NbW4Si3C8 (P3m1)

NbW4Si3C8 was derived from HfW4Si3C8 (P3m1; itself made from SiC by substitution) by replacing Hf by Nb.

How was it computed?
The geometry is from r2SCAN (VASP, 520 eV cutoff) under symmetry constraints. Single-point runs followed with the hybrid HSE06 (VASP). Values from PBEsol (VASP) follow a separate relaxation.

Computing times, on virtual CPUs of a shared Intel Xeon server
Method | k-points | One run
r2SCAN (VASP) | 11×11×2 | not given
r2SCAN (GPAW) | 11×11×2 | 5.7 min on 8 CPUs
PBEsol (VASP) | 11×11×2 | not given
MS-B86bl (VASP) | 11×11×2 | not given
SCAN (VASP) | 11×11×2 | not given
HSE06 (VASP) | 10×10×2 | not given
PBEsol+DMFT (w2dynamics) | 12×12×2 | not given
One run is the wall time to compute the 16-atom cell from scratch, at fixed geometry with those k-points, plus any analysis of its bands, orbitals and charges, which differs between methods. HSE06 (VASP) takes its exact exchange from every second k-point along each axis. DMFT's k-points and times are for primitive cells, which can have fewer atoms, and one run covers its bands and all the iterations of its loop.

A machine-learned potential finds that this structure, once disturbed, distorts and gains at least 29 meV per atom. The formation energy's elemental references include diamond-cubic C. HSE06 tends to make a metal's bands too wide and its moments too large, so a GGA is often nearer to measurement. The density of states is a broadened average over interpolated bands, and can be 20% or more from the value at the Fermi level itself.

Where are the atoms?
The crystal is trigonal (P3m1). Its primitive cell in extended XYZ format, in Å:
16
Lattice="1.5682 -2.7162 0 1.5682 2.7162 0 0 0 22.6638" pbc="T T T"
C 0 0 8.69
C 1.568 -0.905 3.13
C 1.568 0.905 5.623
C 1.568 0.905 0.224
C 0 0 19.788
C 1.568 -0.905 14.278
C 1.568 0.905 16.778
C 1.568 0.905 11.195
Si 0 0 10.654
Si 1.568 -0.905 5.079
Si 1.568 -0.905 16.212
Nb 0 0 21.879
W 1.568 0.905 7.752
W 1.568 0.905 2.191
W 1.568 0.905 18.896
W 1.568 0.905 13.32

What does the calculation predict?
Property | r2SCAN | HSE06 | PBEsol
Formation energy (eV/atom) | 0.256 | n/a | 0.326
Volume per atom (Å³) | 12.07 | n/a | 11.93
Density of states within 0.4 eV of E_F (states/eV per atom) | 0.44 | 0.35 | 0.46

It has no band gap in r2SCAN, and the states at the Fermi level are mainly W d. It has none in HSE06 either. Dynamical mean-field theory (PBEsol+DMFT in w2dynamics; U = 3 eV and J = 0.48 eV on Nb d) describes the paramagnet at 600 K. Such results depend on U and J. The paramagnet is a Fermi liquid. It has a mass enhancement of 1.0 and no large unscreened d moment.

What is known of its stability?
At 0 K, the machine-learned potential PET-MAD-S 1.6 finds a vibration that is very soft or unstable. In r2SCAN it is unstable against its elements.